Crystal record: HfZrAg4 (Immm)

This crystal was modelled from HfZrZn4 (Immm) by replacing Zn by Ag.

Structure relaxed by r2SCAN in the program VASP. Relaxed separately: PBEsol (VASP) and the machine-learned potential MACE-MPA-0.

Computing times, on virtual CPUs of a shared Intel Xeon server
Method | k-points | One run
r2SCAN (VASP) | 11×11×11 | not given
r2SCAN (GPAW) | 11×11×11 | 6.7 min on 8 CPUs
PBEsol (VASP) | 11×11×11 | not given
MACE-MPA-0 | n/a | under 1 s on 1 CPU
One run is the wall time to compute the 6-atom cell from scratch, at fixed geometry with those k-points, plus any analysis of its bands, orbitals and charges, which differs between methods.

The cell's proportions changed by 23% as it relaxed. The density of states is a broadened average over interpolated bands, and can be 20% or more from the value at the Fermi level itself.

The crystal is orthorhombic (Immm). Its primitive cell in JSON:
{"lattice_angstrom": [[-2.3703, 2.8446, 4.1025], [2.3703, -2.8446, 4.1025], [2.3703, 2.8446, -4.1025]], "species": ["Ag", "Ag", "Ag", "Ag", "Zr", "Hf"], "fractional": [[0.584, 0.3333, 0.2507], [0.416, 0.6667, 0.7493], [0.0826, 0.3333, 0.7493], [0.9174, 0.6667, 0.2507], [0.5, 0.0, 0.5], [0.0, 0.0, 0.0]]}

At 0 K, MACE-MPA-0 finds no imaginary vibration in a supercell of 48 atoms.

Formation energy (eV/atom): r2SCAN gives −0.021, PBEsol gives −0.091, MACE-MPA-0 gives −0.031
Volume per atom (Å³): r2SCAN gives 18.44, PBEsol gives 17.88, MACE-MPA-0 gives 19.16
Bulk modulus (GPa): MACE-MPA-0 gives 105
Density of states at E_F (states/eV per atom): r2SCAN gives 0.62, PBEsol gives 0.64

It has no band gap in r2SCAN, and the states at the Fermi level are mainly Zr d, Hf d and Ag p.